Relaxed structures: PrZnSbO

Films of PrZnSbO with (101) faces were cut to different thicknesses. Each has the bulk's composition, and bare surfaces. The in-plane lattice was held at the bulk's, and all atoms relaxed.

The (101) surface of PrZnSbO (P4/nmm), 3.7 Å film, spin-polarized, relaxed in PBEsol:
8
Lattice="10.2965 0 0 0 4.0796 0 0 0 16.2718" pbc="T T F"
Sb 7.578 0 6.729
O 3.964 0 7.17
Pr 5.004 2.04 7.23
Zn 9.858 0 8.112
Zn 8.31 2.04 8.159
Pr 2.868 0 9.042
O 3.908 2.04 9.102
Sb 0.294 2.04 9.543

The (101) surface of PrZnSbO (P4/nmm), 7.5 Å film, spin-polarized, relaxed in PBEsol:
16
Lattice="10.2965 0 0 0 4.0796 0 0 0 20.0176" pbc="T T F"
Sb 7.806 0 6.293
Zn 9.03 2.04 7.239
O 4.393 0 7.41
Pr 5.412 2.04 7.796
Pr 2.565 0 8.64
Zn 8.497 0 8.933
O 3.486 2.04 9.087
Sb 0.004 2.04 9.556
Sb 6.252 0 10.462
O 2.769 0 10.931
Zn 8.055 2.04 11.085
Pr 3.691 2.04 11.378
Pr 0.843 0 12.222
O 1.862 2.04 12.608
Zn 7.522 0 12.778
Sb 8.746 2.04 13.724
